Relaxed structures: Pd3Cu4

In Pd3Cu4, one Cu atom in 16 (next to 8 Cu) was replaced by Zn or Ag. All runs used one cell of 28 atoms, in which the atoms and the lattice relaxed.

Pd3Cu4 (R-3), relaxed in r2SCAN (VASP):
{"group": "R-3", "cell": {"a": 11.087, "c": 5.14}, "sites": [["Cu", "3a", 0, 0, 0], ["Cu", "3b", 0, 0, 0.5], ["Cu", "18f", 0.0452, 0.2307, 0.6588], ["Pd", "18f", 0.0466, 0.239, 0.1604]]}

Pd3Cu4 (R-3), relaxed in GAM (VASP):
{"group": "R-3", "cell": {"a": 11.389, "c": 5.275}, "sites": [["Cu", "3a", 0, 0, 0], ["Cu", "3b", 0, 0, 0.5], ["Cu", "18f", 0.0459, 0.2325, 0.6607], ["Pd", "18f", 0.0468, 0.2389, 0.162]]}

Zn substituting for Cu (next to 8 Cu) in Pd3Cu4 (R-3), 1 in 16, relaxed in r2SCAN (VASP):
{"group": "R-3", "cell": {"a": 11.1, "c": 10.295}, "sites": [["Cu", "3b", 0, 0, 0.5], ["Cu", "6c", 0, 0, 0.2536], ["Cu", "18f", 0.0445, 0.8134, 0.42], ["Cu", "18f", 0.0474, 0.8124, 0.9192], ["Pd", "18f", 0.0456, 0.807, 0.6685], ["Pd", "18f", 0.0478, 0.8102, 0.1684], ["Zn", "3a", 0, 0, 0]]}

Zn substituting for Cu (next to 8 Cu) in Pd3Cu4 (R-3), 1 in 16, relaxed in PBEsol (Quantum ESPRESSO):
{"group": "R-3", "cell": {"a": 11.018, "c": 10.224}, "sites": [["Cu", "3b", 0, 0, 0.5], ["Cu", "6c", 0, 0, 0.2533], ["Cu", "18f", 0.0445, 0.8139, 0.4204], ["Cu", "18f", 0.047, 0.813, 0.9197], ["Pd", "18f", 0.0458, 0.8066, 0.6693], ["Pd", "18f", 0.0477, 0.8093, 0.1692], ["Zn", "3a", 0, 0, 0]]}

Zn substituting for Cu (next to 8 Cu) in Pd3Cu4 (R-3), 1 in 16, relaxed in GAM (VASP):
{"group": "R-3", "cell": {"a": 11.405, "c": 10.556}, "sites": [["Cu", "3b", 0, 0, 0.5], ["Cu", "6c", 0, 0, 0.253], ["Cu", "18f", 0.0452, 0.8125, 0.4191], ["Cu", "18f", 0.0476, 0.8116, 0.9185], ["Pd", "18f", 0.0459, 0.8073, 0.668], ["Pd", "18f", 0.0478, 0.8101, 0.1679], ["Zn", "3a", 0, 0, 0]]}

Ag substituting for Cu (next to 8 Cu) in Pd3Cu4 (R-3), 1 in 16, relaxed in r2SCAN (VASP):
{"group": "R-3", "cell": {"a": 11.146, "c": 10.318}, "sites": [["Ag", "3a", 0, 0, 0], ["Cu", "3b", 0, 0, 0.5], ["Cu", "6c", 0, 0, 0.2591], ["Cu", "18f", 0.0423, 0.8124, 0.4188], ["Cu", "18f", 0.052, 0.8086, 0.9159], ["Pd", "18f", 0.0435, 0.8053, 0.6668], ["Pd", "18f", 0.0514, 0.8136, 0.1671]]}

Ag substituting for Cu (next to 8 Cu) in Pd3Cu4 (R-3), 1 in 16, relaxed in PBEsol (Quantum ESPRESSO):
{"group": "R-3", "cell": {"a": 11.057, "c": 10.248}, "sites": [["Ag", "3a", 0, 0, 0], ["Cu", "3b", 0, 0, 0.5], ["Cu", "6c", 0, 0, 0.2586], ["Cu", "18f", 0.0423, 0.8127, 0.4191], ["Cu", "18f", 0.0516, 0.8091, 0.9164], ["Pd", "18f", 0.0436, 0.805, 0.6674], ["Pd", "18f", 0.0512, 0.8131, 0.1676]]}

Ag substituting for Cu (next to 8 Cu) in Pd3Cu4 (R-3), 1 in 16, relaxed in GAM (VASP):
{"group": "R-3", "cell": {"a": 11.451, "c": 10.596}, "sites": [["Ag", "3a", 0, 0, 0], ["Cu", "3b", 0, 0, 0.5], ["Cu", "6c", 0, 0, 0.2574], ["Cu", "18f", 0.0432, 0.8116, 0.4182], ["Cu", "18f", 0.0514, 0.8084, 0.9159], ["Pd", "18f", 0.0441, 0.806, 0.6667], ["Pd", "18f", 0.0508, 0.8128, 0.167]]}
